Relaxed structures: HfZrMoZn

In HfZrMoZn, every Zn atom was replaced by Cu or Ga. Each began in the structure of HfZrMoZn, and the atoms and the lattice relaxed within its symmetry.

HfZrMoZn (P4mm), relaxed in vdW-DF3-opt2 (Quantum ESPRESSO):
{"group": "P4mm", "cell": {"a": 3.379, "c": 6.321}, "sites": [["Hf", "1a", 0, 0, 0.9978], ["Mo", "1b", 0.5, 0.5, 0.2366], ["Zn", "1b", 0.5, 0.5, 0.7436], ["Zr", "1a", 0, 0, 0.4807]]}

HfZrMoZn (P4mm), relaxed in LDA (GPAW):
{"group": "P4mm", "cell": {"a": 3.336, "c": 6.212}, "sites": [["Hf", "1a", 0, 0, 0.9959], ["Mo", "1b", 0.5, 0.5, 0.2372], ["Zn", "1b", 0.5, 0.5, 0.7431], ["Zr", "1a", 0, 0, 0.4825]]}

HfZrMoZn (P4mm), relaxed in SCAN (VASP):
{"group": "P4mm", "cell": {"a": 3.385, "c": 6.337}, "sites": [["Hf", "1a", 0, 0, 0.999], ["Mo", "1b", 0.5, 0.5, 0.2343], ["Zn", "1b", 0.5, 0.5, 0.7458], ["Zr", "1a", 0, 0, 0.4796]]}

HfZrMoZn (P4mm), relaxed in HSE06 (our DFT code):
{"group": "P4mm", "cell": {"a": 3.39, "c": 6.471}, "sites": [["Hf", "1a", 0, 0, 0.0027], ["Mo", "1b", 0.5, 0.5, 0.2381], ["Zn", "1b", 0.5, 0.5, 0.7425], ["Zr", "1a", 0, 0, 0.4756]]}

HfZrMoZn (P4mm), relaxed in HISS (our DFT code):
{"group": "P4mm", "cell": {"a": 3.393, "c": 6.476}, "sites": [["Hf", "1a", 0, 0, 0.0035], ["Mo", "1b", 0.5, 0.5, 0.2377], ["Zn", "1b", 0.5, 0.5, 0.7428], ["Zr", "1a", 0, 0, 0.4749]]}

HfZrMoCu (P4mm), relaxed in PBEsol (our DFT code):
{"group": "P4mm", "cell": {"a": 3.325, "c": 6.251}, "sites": [["Cu", "1b", 0.5, 0.5, 0.7433], ["Hf", "1a", 0, 0, 0.992], ["Mo", "1b", 0.5, 0.5, 0.2375], ["Zr", "1a", 0, 0, 0.486]]}

HfZrMoCu (P4mm), relaxed in vdW-DF3-opt2 (Quantum ESPRESSO):
{"group": "P4mm", "cell": {"a": 3.336, "c": 6.27}, "sites": [["Cu", "1b", 0.5, 0.5, 0.7438], ["Hf", "1a", 0, 0, 0.9922], ["Mo", "1b", 0.5, 0.5, 0.2369], ["Zr", "1a", 0, 0, 0.4859]]}

HfZrMoCu (P4mm), relaxed in SCAN (VASP):
{"group": "P4mm", "cell": {"a": 3.339, "c": 6.272}, "sites": [["Cu", "1b", 0.5, 0.5, 0.7461], ["Hf", "1a", 0, 0, 0.9922], ["Mo", "1b", 0.5, 0.5, 0.2344], ["Zr", "1a", 0, 0, 0.4861]]}

HfZrMoCu (P4mm), relaxed in HSE06 (our DFT code):
{"group": "P4mm", "cell": {"a": 3.357, "c": 6.39}, "sites": [["Cu", "1b", 0.5, 0.5, 0.7426], ["Hf", "1a", 0, 0, 0.9992], ["Mo", "1b", 0.5, 0.5, 0.2381], ["Zr", "1a", 0, 0, 0.4789]]}

HfZrMoCu (P4mm), relaxed in HISS (our DFT code):
{"group": "P4mm", "cell": {"a": 3.354, "c": 6.422}, "sites": [["Cu", "1b", 0.5, 0.5, 0.7426], ["Hf", "1a", 0, 0, 0.0002], ["Mo", "1b", 0.5, 0.5, 0.2378], ["Zr", "1a", 0, 0, 0.4782]]}

HfZrMoGa (P4mm), relaxed in PBEsol (our DFT code):
{"group": "P4mm", "cell": {"a": 3.393, "c": 6.257}, "sites": [["Ga", "1b", 0.5, 0.5, 0.7429], ["Hf", "1a", 0, 0, 0.9968], ["Mo", "1b", 0.5, 0.5, 0.2368], ["Zr", "1a", 0, 0, 0.4823]]}

HfZrMoGa (P4mm), relaxed in vdW-DF3-opt2 (Quantum ESPRESSO):
{"group": "P4mm", "cell": {"a": 3.405, "c": 6.277}, "sites": [["Ga", "1b", 0.5, 0.5, 0.7433], ["Hf", "1a", 0, 0, 0.9968], ["Mo", "1b", 0.5, 0.5, 0.2362], ["Zr", "1a", 0, 0, 0.4824]]}

HfZrMoGa (P4mm), relaxed in LDA (GPAW):
{"group": "P4mm", "cell": {"a": 3.364, "c": 6.191}, "sites": [["Ga", "1b", 0.5, 0.5, 0.7423], ["Hf", "1a", 0, 0, 0.9966], ["Mo", "1b", 0.5, 0.5, 0.2369], ["Zr", "1a", 0, 0, 0.4829]]}

HfZrMoGa (P4mm), relaxed in SCAN (VASP):
{"group": "P4mm", "cell": {"a": 3.412, "c": 6.28}, "sites": [["Ga", "1b", 0.5, 0.5, 0.7458], ["Hf", "1a", 0, 0, 0.9977], ["Mo", "1b", 0.5, 0.5, 0.2338], ["Zr", "1a", 0, 0, 0.4816]]}

HfZrMoGa (P4mm), relaxed in HSE06 (our DFT code):
{"group": "P4mm", "cell": {"a": 3.422, "c": 6.364}, "sites": [["Ga", "1b", 0.5, 0.5, 0.7423], ["Hf", "1a", 0, 0, 0.0013], ["Mo", "1b", 0.5, 0.5, 0.2375], ["Zr", "1a", 0, 0, 0.4777]]}

HfZrMoGa (P4mm), relaxed in HISS (our DFT code):
{"group": "P4mm", "cell": {"a": 3.42, "c": 6.364}, "sites": [["Ga", "1b", 0.5, 0.5, 0.7427], ["Hf", "1a", 0, 0, 0.0014], ["Mo", "1b", 0.5, 0.5, 0.2371], ["Zr", "1a", 0, 0, 0.4776]]}
